TaNb6Pd (I4/mmm)

The starting structure is a calculated one from the Alexandria database (agm005751032).

How was it computed?
We optimised the atoms and lattice with plane-wave r2SCAN in our DFT code, keeping the symmetry. For comparison we relaxed it with the hybrid HSE06 (our DFT code) and PBEsol (our DFT code).

Computing times, on virtual CPUs of a shared AMD EPYC server
Method | k-points | One run
r2SCAN (our DFT code) | 8×8×8 | 50 s on 1 CPU
PBEsol (our DFT code) | 8×8×8 | 37 s on 1 CPU
r2SCAN+rVV10 (VASP) | 8×8×8 | not given
TM (VASP) | 8×8×8 | not given
HSE06 (our DFT code) | 7×7×7 | 39 s on 8 CPUs
One run is the wall time to compute the 8-atom cell from scratch, at fixed geometry with those k-points, plus any analysis of its bands, orbitals and charges, which differs between methods.

The resistivity is only the part that phonons cause in a perfect, ordered crystal, by the Boltzmann equation with harmonic phonons and no thermal expansion. In tests, half of 74 compounds measured 1.1 to 2 times r2SCAN's value, or 1.2 to 2.1 times PBEsol's, in part from their defects. A quarter measured more, carbides often several times as much, and a few about a third less than was computed. Spin-orbit coupling is left out, and can matter with Ta: in tests with Ta, W, Re, Ir and Pt, leaving it out put the resistivity 4 to 36% low. The mean over directions is the inverse of the mean conductivity, and is near a polycrystal's value. HSE06 tends to make a metal's bands too wide and its moments too large, so a GGA is often nearer to measurement.

What does the calculation predict?
Formation energy (eV/atom): r2SCAN gives −0.065, HSE06 gives −0.082, PBEsol gives −0.073
Volume per atom (Å³): r2SCAN gives 17.61, HSE06 gives 17.46, PBEsol gives 17.18
Resistivity from phonons at 300 K (mean over directions), in μΩ cm: r2SCAN gives 26.2, PBEsol gives 25.1
Bulk modulus (GPa): HSE06 gives 191, PBEsol gives 194

It has no band gap in r2SCAN, and the states at the Fermi level are mainly Nb d. It has none in HSE06 either.

What is known of its stability?
At 0 K, r2SCAN finds no imaginary vibration in a supercell of 216 atoms.

Where are the atoms?
Tetragonal, I4/mmm (No. 139), with a = 4.639 Å, c = 13.093 Å
Nb 4e (0, 0, 0.2448), 8g (0, 1/2, 0.1258)
Pd 2b (0, 0, 1/2)
Ta 2a (0, 0, 0)